Relaxed structures from a DFT study of interstitial Na in ZrO2 (P42/nmc)

They can include metastable forms and reference structures, such as a clean host or a free molecule. Learned potentials proposed many of the starting structures, and made any amorphous part.

A periodic cell (NaO40Zr20, charge +1), relaxed in r2SCAN:
61
Lattice="3.6008 7.2017 -5.2272 3.6008 7.2017 5.2272 7.2017 -3.6008 -5.2272" pbc="T T T"
O 9.874 2.72 -8.083
O 8.101 4.523 -7.591
Zr 9.946 4.473 -6.572
Zr 6.332 4.543 -6.507
O 6.281 2.698 -5.488
O 9.929 2.701 -5.489
O 6.308 6.379 -5.538
O 13.503 9.843 -5.487
O 9.92 6.244 -5.449
O 8.125 0.928 -4.995
O 4.523 4.479 -5.034
O 8.084 4.471 -4.997
O 11.634 8.11 -4.974
O 8.249 8.096 -4.884
Zr 7.988 -0.786 -3.904
Zr 4.538 2.709 -3.929
Zr 8.102 2.699 -3.912
Zr 4.385 6.184 -3.944
Zr 8.22 6.184 -3.906
Zr 11.695 6.337 -3.92
Na 6.303 8.1 -3.927
Zr 11.703 9.902 -3.938
Zr 8.218 10.018 -3.947
O 6.299 6.155 -2.97
O 6.308 10.041 -2.965
O 9.896 2.628 -2.879
O 2.698 2.659 -2.915
O 6.311 2.768 -2.877
O 9.932 9.878 -2.856
O 6.282 -0.923 -2.818
O 9.927 6.32 -2.818
O 4.547 0.93 -2.36
O 8.045 0.902 -2.364
O 4.445 4.487 -2.403
O 8.165 4.496 -2.366
O 11.707 8.077 -2.363
O 8.162 11.717 -2.405
O 4.581 8.095 -2.316
O 8.028 8.101 -2.313
Zr 2.704 0.901 -1.5
Zr 6.298 4.528 -1.415
Zr 6.31 11.678 -1.413
Zr 2.674 4.458 -1.281
Zr 9.862 8.13 -1.344
Zr 6.278 0.895 -1.211
Zr 9.93 4.508 -1.211
Zr 6.305 8.105 -1.125
O 2.705 2.623 -0.308
O 6.307 2.761 -0.259
O 6.337 6.259 -0.266
O 6.273 9.947 -0.263
O 9.891 6.358 -0.22
O 4.484 4.524 0.193
O 0.76 0.904 0.344
O 8.172 4.493 0.253
O 4.543 8.098 0.293
O 8.064 8.106 0.293
Zr 4.469 6.292 1.297
Zr 8.113 6.267 1.307
O 6.308 6.341 2.311
O 4.461 8.069 2.87

A periodic cell (NaO40Zr20, atomic moments summing to 0.8 μB), relaxed in r2SCAN:
61
Lattice="3.6008 7.2017 -5.2272 3.6008 7.2017 5.2272 7.2017 -3.6008 -5.2272" pbc="T T T"
O 9.868 2.722 -8.079
O 8.104 4.522 -7.589
Zr 9.95 4.474 -6.57
Zr 6.33 4.547 -6.509
O 6.283 2.701 -5.49
O 9.927 2.699 -5.49
O 6.308 6.383 -5.537
O 13.494 9.84 -5.491
O 9.928 6.245 -5.446
O 8.127 0.934 -4.999
O 4.522 4.471 -5.04
O 8.082 4.465 -5
O 11.635 8.11 -4.97
O 8.247 8.095 -4.885
Zr 7.987 -0.784 -3.903
Zr 4.543 2.708 -3.934
Zr 8.103 2.699 -3.917
Zr 4.384 6.183 -3.946
Zr 8.222 6.182 -3.904
Zr 11.698 6.34 -3.917
Na 6.304 8.1 -3.927
Zr 11.704 9.902 -3.934
Zr 8.22 10.019 -3.948
O 6.299 6.157 -2.968
O 6.308 10.039 -2.963
O 9.896 2.629 -2.881
O 2.701 2.658 -2.917
O 6.312 2.768 -2.881
O 9.938 9.877 -2.852
O 6.273 -0.922 -2.812
O 9.935 6.319 -2.812
O 4.542 0.931 -2.361
O 8.042 0.912 -2.36
O 4.446 4.478 -2.405
O 8.168 4.488 -2.361
O 11.704 8.079 -2.361
O 8.16 11.724 -2.406
O 4.584 8.096 -2.316
O 8.023 8.101 -2.315
Zr 2.704 0.901 -1.5
Zr 6.299 4.532 -1.417
Zr 6.309 11.673 -1.416
Zr 2.676 4.454 -1.282
Zr 9.857 8.128 -1.342
Zr 6.273 0.896 -1.208
Zr 9.935 4.507 -1.208
Zr 6.304 8.105 -1.126
O 2.705 2.619 -0.307
O 6.316 2.763 -0.263
O 6.336 6.264 -0.265
O 6.272 9.941 -0.262
O 9.883 6.357 -0.218
O 4.484 4.531 0.188
O 0.762 0.905 0.341
O 8.172 4.492 0.256
O 4.543 8.1 0.293
O 8.063 8.104 0.294
Zr 4.464 6.294 1.293
Zr 8.111 6.262 1.31
O 6.305 6.341 2.309
O 4.466 8.069 2.867

A periodic cell (NaO96Zr48, charge +1), relaxed in r2SCAN:
145
Lattice="0 -7.2017 10.4544 7.2017 -10.8025 0 7.2017 10.8025 0" pbc="T T T"
O 8.106 -6.279 0.243
O 4.498 -2.723 0.238
O 4.498 4.525 0.244
O 8.104 8.079 0.239
O 4.485 -6.302 0.262
O 8.118 -2.699 0.279
O 11.687 -2.699 0.278
O 0.773 0.903 0.334
O 4.63 0.901 0.335
O 8.087 0.901 0.268
O 11.717 0.901 0.268
O 8.117 4.499 0.262
Zr 7.996 -7.996 1.31
Zr 4.504 -4.523 1.305
Zr 8.102 -4.48 1.312
Zr 11.703 -4.479 1.312
Zr 0.794 -1.006 1.306
Zr 4.608 -1.006 1.307
Zr 8.127 -0.895 1.305
Zr 11.678 -0.894 1.305
Na 2.701 0.9 1.3
Zr 8.124 2.698 1.3
Zr 11.68 2.698 1.3
Zr 4.605 2.808 1.308
Zr 8.099 6.279 1.304
O 9.902 -7.984 2.28
O 2.7 -4.471 2.327
O 6.302 -4.503 2.343
O 9.902 -4.53 2.346
O 2.7 -1.022 2.272
O 9.902 2.697 2.34
O 6.301 6.3 2.343
O 6.27 -8.099 2.37
O 6.334 -0.901 2.371
O 9.903 -0.896 2.356
O 13.472 -0.9 2.371
O 6.332 2.702 2.371
O 8.163 -9.901 2.926
O 4.491 -6.287 2.87
O 8.069 -6.306 2.878
O 0.865 -2.699 2.867
O 4.537 -2.698 2.867
O 8.113 -2.715 2.883
O 11.692 -2.715 2.883
O 4.44 0.896 2.926
O 8.098 0.901 2.883
O 11.706 0.901 2.883
O 4.534 4.498 2.877
O 8.111 4.514 2.87
Zr 6.319 -9.905 3.92
Zr 2.701 -6.295 3.924
Zr 6.278 -6.299 3.936
Zr 9.902 -6.306 3.882
Zr 2.701 -2.694 3.869
Zr 6.32 -2.699 3.937
Zr 9.902 -2.711 3.934
Zr 13.485 -2.699 3.937
Zr 6.284 0.897 3.92
Zr 9.902 0.9 3.917
Zr 6.324 4.503 3.936
Zr 2.701 0.908 4.091
O 2.7 -4.492 4.925
O 9.903 2.699 4.939
O 6.315 -11.695 4.965
O 6.308 -8.108 4.97
O 9.902 -8.072 4.983
O 6.295 -4.5 4.965
O 9.902 -4.507 4.954
O 13.51 -4.5 4.965
O 2.701 -0.922 4.976
O 6.287 -0.893 4.965
O 9.903 -0.904 4.964
O 6.295 2.694 4.969
O 4.507 -9.907 5.485
O 8.125 -9.898 5.539
O 4.506 -6.302 5.482
O 8.091 -6.296 5.496
O 11.712 -6.296 5.495
O 0.893 -2.699 5.479
O 4.509 -2.699 5.48
O 8.095 -2.701 5.494
O 11.709 -2.701 5.495
O 4.478 0.906 5.539
O 8.096 0.895 5.484
O 8.098 4.5 5.482
Zr 8.102 -11.72 6.548
Zr 4.524 -8.114 6.513
Zr 0.878 -4.49 6.51
Zr 4.524 -4.489 6.511
Zr 8.105 -4.506 6.539
Zr 11.699 -4.506 6.538
Zr 4.502 -0.918 6.547
Zr 8.111 -0.898 6.53
Zr 11.694 -0.898 6.529
Zr 8.08 2.688 6.512
Zr 8.097 -8.075 6.561
Zr 11.707 -8.076 6.561
O 2.701 -8.077 7.525
O 2.7 -4.519 7.523
O 6.296 -11.706 7.575
O 9.902 -11.715 7.58
O 6.303 -8.104 7.588
O 9.902 -8.099 7.59
O 6.309 -4.491 7.578
O 9.902 -4.51 7.574
O 13.496 -4.492 7.578
O 6.307 -0.903 7.576
O 9.903 -0.886 7.568
O 6.3 2.697 7.586
O 8.104 -13.514 8.096
O 4.496 -9.886 8.095
O 8.104 -9.914 8.127
O 0.874 -6.297 8.087
O 4.527 -6.297 8.088
O 8.095 -6.306 8.121
O 11.709 -6.306 8.12
O 4.499 -2.711 8.096
O 8.111 -2.691 8.103
O 11.693 -2.692 8.104
O 4.499 0.889 8.127
O 8.107 0.916 8.094
Zr 2.7 -6.299 8.97
Zr 6.292 -13.488 9.124
Zr 2.7 -9.878 9.142
Zr 6.302 -9.918 9.129
Zr 9.902 -6.304 9.14
Zr 2.701 -2.719 9.147
Zr 6.311 -2.686 9.124
Zr 6.301 0.885 9.129
Zr 9.902 -9.913 9.159
Zr 6.291 -6.301 9.191
Zr 13.514 -6.301 9.19
Zr 9.902 -2.69 9.151
O 2.699 -8.033 10.136
O 2.705 -4.566 10.138
O 6.292 -15.27 10.197
O 6.302 -11.704 10.185
O 9.902 -11.714 10.184
O 6.312 -8.135 10.201
O 9.902 -8.095 10.202
O 13.495 -8.134 10.2
O 6.309 -4.467 10.197
O 9.903 -4.506 10.189
O 6.303 -0.901 10.184
O 9.902 -0.889 10.17

A periodic cell (NaO40Zr20, charge +1), relaxed in HSE06:
61
Lattice="3.6008 7.2017 -5.2272 3.6008 7.2017 5.2272 7.2017 -3.6008 -5.2272" pbc="T T T"
O 9.876 2.722 -8.1
O 8.1 4.523 -7.575
Zr 9.944 4.473 -6.57
Zr 6.33 4.542 -6.509
O 6.308 6.377 -5.558
O 6.281 2.697 -5.503
O 9.93 2.703 -5.504
O 9.918 6.243 -5.457
O 13.506 9.842 -5.499
O 8.127 0.926 -4.978
O 4.525 4.48 -5.018
O 8.082 4.472 -4.98
O 11.631 8.11 -4.956
O 8.256 8.098 -4.873
Zr 7.989 -0.791 -3.903
Zr 4.535 2.709 -3.93
Zr 8.104 2.7 -3.912
Zr 4.391 6.189 -3.946
Zr 8.216 6.188 -3.906
Zr 11.698 6.334 -3.921
Na 6.303 8.099 -3.926
Zr 11.703 9.903 -3.939
Zr 8.216 10.017 -3.946
O 6.3 6.146 -2.981
O 6.307 10.049 -2.976
O 9.897 2.625 -2.896
O 2.698 2.654 -2.929
O 6.311 2.773 -2.894
O 9.931 9.878 -2.872
O 6.281 -0.923 -2.833
O 9.925 6.321 -2.834
O 8.045 0.899 -2.352
O 4.447 4.488 -2.394
O 8.165 4.499 -2.353
O 8.162 11.714 -2.395
O 4.548 0.93 -2.343
O 4.58 8.096 -2.295
O 8.027 8.1 -2.293
O 11.709 8.076 -2.347
Zr 2.701 0.898 -1.505
Zr 6.3 4.526 -1.413
Zr 6.31 11.682 -1.413
Zr 2.676 4.462 -1.282
Zr 9.864 8.129 -1.344
Zr 6.283 0.894 -1.209
Zr 9.927 4.506 -1.209
Zr 6.302 8.103 -1.121
O 2.706 2.623 -0.328
O 6.304 2.76 -0.272
O 6.335 6.258 -0.283
O 6.273 9.947 -0.281
O 9.892 6.36 -0.231
O 4.483 4.522 0.209
O 8.177 4.492 0.27
O 4.547 8.097 0.307
O 8.059 8.108 0.307
O 0.752 0.905 0.354
Zr 4.471 6.294 1.298
Zr 8.11 6.267 1.304
O 6.309 6.346 2.295
O 4.457 8.07 2.885

A periodic cell (NaO40Zr20, net moment 1 μB), relaxed in HSE06:
61
Lattice="3.6008 7.2017 -5.2272 3.6008 7.2017 5.2272 7.2017 -3.6008 -5.2272" pbc="T T T"
O 9.869 2.725 -8.094
O 8.1 4.524 -7.574
Zr 9.948 4.476 -6.572
Zr 6.326 4.545 -6.508
O 6.308 6.38 -5.558
O 6.28 2.696 -5.504
O 9.93 2.704 -5.504
O 9.928 6.242 -5.455
O 13.494 9.838 -5.504
O 8.13 0.933 -4.984
O 4.523 4.471 -5.026
O 8.079 4.465 -4.986
O 11.632 8.109 -4.952
O 8.257 8.098 -4.877
Zr 7.991 -0.792 -3.903
Zr 4.54 2.711 -3.934
Zr 8.104 2.7 -3.918
Zr 4.392 6.19 -3.947
Zr 8.215 6.19 -3.905
Zr 11.696 6.338 -3.916
Na 6.304 8.099 -3.926
Zr 11.703 9.902 -3.932
Zr 8.215 10.015 -3.946
O 6.299 6.146 -2.977
O 6.306 10.051 -2.973
O 9.897 2.627 -2.899
O 2.698 2.652 -2.929
O 6.31 2.773 -2.898
O 9.939 9.875 -2.866
O 6.272 -0.921 -2.825
O 9.933 6.32 -2.825
O 4.446 4.477 -2.396
O 8.162 11.725 -2.396
O 4.543 0.932 -2.343
O 8.041 0.911 -2.347
O 8.169 4.488 -2.348
O 4.582 8.096 -2.295
O 8.024 8.1 -2.295
O 11.71 8.076 -2.346
Zr 2.701 0.898 -1.496
Zr 6.299 4.532 -1.418
Zr 6.311 11.675 -1.419
Zr 2.679 4.457 -1.281
Zr 9.86 8.125 -1.345
Zr 6.276 0.893 -1.204
Zr 9.934 4.507 -1.205
Zr 6.303 8.103 -1.13
O 2.705 2.62 -0.327
O 6.315 2.764 -0.278
O 6.338 6.264 -0.282
O 6.27 9.941 -0.28
O 9.882 6.36 -0.228
O 4.484 4.531 0.2
O 8.176 4.493 0.274
O 4.549 8.097 0.307
O 8.057 8.108 0.307
O 0.751 0.903 0.35
Zr 4.468 6.292 1.294
Zr 8.112 6.263 1.308
O 6.31 6.347 2.295
O 4.463 8.067 2.884

A periodic cell (NaO40Zr20, net moment 1 μB), relaxed in HSE06:
61
Lattice="3.6008 7.2017 -5.2272 3.6008 7.2017 5.2272 7.2017 -3.6008 -5.2272" pbc="T T T"
O 9.857 2.703 -8.107
O 8.076 4.463 -7.57
Zr 9.945 4.482 -6.577
Zr 6.337 4.532 -6.499
O 6.355 6.376 -5.582
O 6.26 2.686 -5.504
O 9.993 2.713 -5.517
O 13.458 9.825 -5.505
O 9.915 6.232 -5.429
O 8.22 0.979 -5.054
O 4.522 4.49 -5.029
O 8.09 4.453 -4.973
O 11.599 8.101 -4.952
O 8.269 8.094 -4.852
Zr 8.201 10.021 -3.952
Zr 7.96 -0.758 -3.907
Zr 4.544 2.72 -3.923
Zr 8.11 2.672 -3.914
Zr 4.364 6.198 -3.947
Zr 8.213 6.181 -3.898
Zr 11.691 6.339 -3.912
Na 6.267 8.124 -3.929
Zr 11.682 9.904 -3.945
O 6.292 6.121 -3.021
O 9.911 2.635 -2.906
O 2.696 2.657 -2.919
O 6.316 2.809 -2.906
O 9.908 9.85 -2.873
O 6.365 10.061 -2.924
O 9.929 6.304 -2.819
O 6.231 -1.002 -2.747
O 4.442 4.483 -2.398
O 11.701 8.064 -2.362
O 8.191 11.757 -2.403
O 8.048 0.949 -2.341
O 4.563 0.962 -2.342
O 8.168 4.51 -2.34
O 8.024 8.045 -2.28
O 4.585 8.051 -2.308
Zr 2.71 0.899 -1.514
Zr 6.294 4.531 -1.43
Zr 6.329 11.674 -1.434
Zr 2.667 4.456 -1.273
Zr 9.867 8.116 -1.341
Zr 6.286 0.877 -1.197
Zr 9.94 4.497 -1.207
Zr 6.3 8.128 -1.118
O 2.743 2.609 -0.318
O 6.313 2.76 -0.285
O 6.311 6.269 -0.308
O 6.269 9.968 -0.26
O 9.851 6.357 -0.23
O 4.498 4.518 0.207
O 0.725 0.849 0.307
O 8.168 4.5 0.28
O 4.567 8.118 0.3
O 8.027 8.118 0.313
Zr 4.487 6.301 1.275
Zr 8.149 6.28 1.31
O 6.334 6.376 2.273
O 4.469 8.068 2.867

A periodic cell (NaO40Zr20, charge +1), relaxed in DD-RSH-CAM:
61
Lattice="3.6008 7.2017 -5.2272 3.6008 7.2017 5.2272 7.2017 -3.6008 -5.2272" pbc="T T T"
O 9.874 2.723 -8.113
O 8.095 4.527 -7.562
Zr 9.94 4.475 -6.573
Zr 6.329 4.538 -6.504
O 6.307 6.381 -5.573
O 6.278 2.692 -5.518
O 9.932 2.708 -5.518
O 9.916 6.239 -5.465
O 13.51 9.84 -5.512
O 8.129 0.928 -4.964
O 4.525 4.48 -5.006
O 8.081 4.471 -4.966
O 8.261 8.097 -4.855
O 11.621 8.111 -4.943
Zr 7.988 -0.787 -3.904
Zr 4.536 2.709 -3.929
Zr 8.104 2.7 -3.913
Zr 4.389 6.186 -3.946
Zr 8.22 6.187 -3.905
Zr 11.696 6.335 -3.922
Na 6.304 8.099 -3.926
Zr 11.703 9.902 -3.938
Zr 8.216 10.018 -3.949
O 6.3 6.142 -2.997
O 6.307 10.055 -2.993
O 2.696 2.644 -2.943
O 9.895 2.616 -2.908
O 6.313 2.782 -2.908
O 9.932 9.876 -2.887
O 6.283 -0.925 -2.845
O 9.926 6.322 -2.845
O 4.441 4.49 -2.386
O 8.167 11.711 -2.387
O 4.552 0.932 -2.331
O 8.042 0.895 -2.338
O 8.168 4.503 -2.34
O 4.583 8.097 -2.279
O 8.024 8.099 -2.278
O 11.714 8.073 -2.333
Zr 2.703 0.9 -1.511
Zr 6.296 4.524 -1.422
Zr 6.312 11.68 -1.422
Zr 2.678 4.463 -1.277
Zr 9.867 8.127 -1.347
Zr 6.28 0.892 -1.202
Zr 9.928 4.51 -1.203
Zr 6.303 8.103 -1.114
O 2.706 2.619 -0.345
O 6.301 2.763 -0.284
O 6.338 6.254 -0.295
O 6.27 9.951 -0.293
O 9.894 6.363 -0.237
O 4.482 4.523 0.221
O 8.186 4.492 0.284
O 4.558 8.096 0.319
O 8.049 8.109 0.319
O 0.747 0.904 0.371
Zr 4.469 6.293 1.297
Zr 8.113 6.269 1.305
O 6.309 6.355 2.283
O 4.455 8.067 2.897

A periodic cell (NaO40Zr20, net moment 1 μB), relaxed in DD-RSH-CAM:
61
Lattice="3.6008 7.2017 -5.2272 3.6008 7.2017 5.2272 7.2017 -3.6008 -5.2272" pbc="T T T"
O 9.862 2.735 -8.102
O 8.09 4.528 -7.561
Zr 9.947 4.475 -6.584
Zr 6.328 4.543 -6.496
O 6.306 6.39 -5.567
O 6.276 2.687 -5.517
O 9.933 2.714 -5.517
O 9.932 6.226 -5.454
O 13.492 9.826 -5.521
O 8.141 0.94 -4.976
O 4.537 4.468 -5.029
O 8.069 4.46 -4.976
O 8.275 8.093 -4.852
O 11.604 8.11 -4.934
Zr 4.38 6.181 -3.953
Zr 8.225 10.022 -3.954
Zr 7.984 -0.779 -3.898
Zr 4.542 2.713 -3.938
Zr 8.104 2.699 -3.919
Zr 8.226 6.18 -3.897
Zr 11.693 6.34 -3.914
Na 6.305 8.101 -3.926
Zr 11.704 9.902 -3.933
O 6.296 6.13 -3.001
O 6.311 10.07 -2.998
O 2.697 2.631 -2.948
O 9.896 2.601 -2.917
O 6.311 2.8 -2.917
O 9.944 9.864 -2.875
O 6.27 -0.935 -2.823
O 9.939 6.334 -2.822
O 4.428 4.473 -2.398
O 8.178 11.729 -2.398
O 4.558 0.94 -2.328
O 8.029 0.913 -2.33
O 8.18 4.488 -2.331
O 4.593 8.098 -2.285
O 8.013 8.099 -2.285
O 11.718 8.072 -2.334
Zr 2.704 0.9 -1.52
Zr 6.292 4.533 -1.444
Zr 9.859 8.126 -1.356
Zr 6.315 11.67 -1.444
Zr 2.677 4.456 -1.267
Zr 6.272 0.888 -1.18
Zr 9.936 4.513 -1.18
Zr 6.303 8.103 -1.104
O 2.704 2.609 -0.338
O 6.316 2.775 -0.294
O 6.345 6.248 -0.298
O 6.263 9.956 -0.295
O 9.879 6.376 -0.226
O 4.469 4.535 0.198
O 8.203 4.493 0.292
O 4.573 8.096 0.325
O 8.035 8.108 0.325
O 0.734 0.906 0.374
Zr 4.465 6.289 1.289
Zr 8.117 6.263 1.313
O 6.31 6.37 2.278
O 4.451 8.06 2.9

A periodic cell (NaO40Zr20, net moment 1 μB), relaxed in DD-RSH-CAM:
61
Lattice="3.6008 7.2017 -5.2272 3.6008 7.2017 5.2272 7.2017 -3.6008 -5.2272" pbc="T T T"
O 9.853 2.699 -8.116
O 8.067 4.451 -7.557
Zr 9.942 4.484 -6.587
Zr 6.341 4.525 -6.488
O 6.367 6.378 -5.605
O 6.255 2.671 -5.517
O 10.02 2.72 -5.532
O 13.45 9.817 -5.517
O 9.912 6.22 -5.428
O 8.242 0.976 -5.03
O 8.088 4.441 -4.961
O 4.531 4.493 -5.029
O 11.564 8.104 -4.923
O 8.28 8.091 -4.832
Zr 8.201 10.022 -3.965
Zr 7.961 -0.756 -3.899
Zr 4.541 2.724 -3.923
Zr 8.106 2.665 -3.905
Zr 4.356 6.195 -3.948
Zr 8.208 6.173 -3.893
Zr 11.687 6.341 -3.903
Na 6.26 8.128 -3.93
Zr 11.679 9.911 -3.941
O 6.284 6.109 -3.05
O 2.696 2.639 -2.936
O 9.91 2.622 -2.921
O 6.318 2.838 -2.929
O 9.902 9.832 -2.886
O 6.374 10.076 -2.938
O 6.235 -1.019 -2.758
O 9.925 6.312 -2.823
O 4.431 4.478 -2.397
O 8.21 11.77 -2.402
O 8.04 0.941 -2.33
O 4.585 0.972 -2.327
O 8.169 4.52 -2.324
O 8.014 8.028 -2.265
O 4.591 8.059 -2.299
O 11.704 8.053 -2.346
Zr 2.716 0.897 -1.534
Zr 6.284 4.531 -1.45
Zr 6.343 11.678 -1.458
Zr 9.86 8.111 -1.36
Zr 2.662 4.459 -1.258
Zr 6.294 0.872 -1.17
Zr 9.94 4.502 -1.188
Zr 6.293 8.133 -1.101
O 2.747 2.597 -0.327
O 6.313 2.768 -0.3
O 6.303 6.261 -0.33
O 6.262 9.988 -0.274
O 9.858 6.374 -0.225
O 4.491 4.516 0.21
O 0.707 0.848 0.326
O 8.188 4.503 0.3
O 4.588 8.124 0.32
O 8.002 8.122 0.328
Zr 4.49 6.303 1.267
Zr 8.157 6.292 1.305
O 6.345 6.404 2.245
O 4.46 8.063 2.884
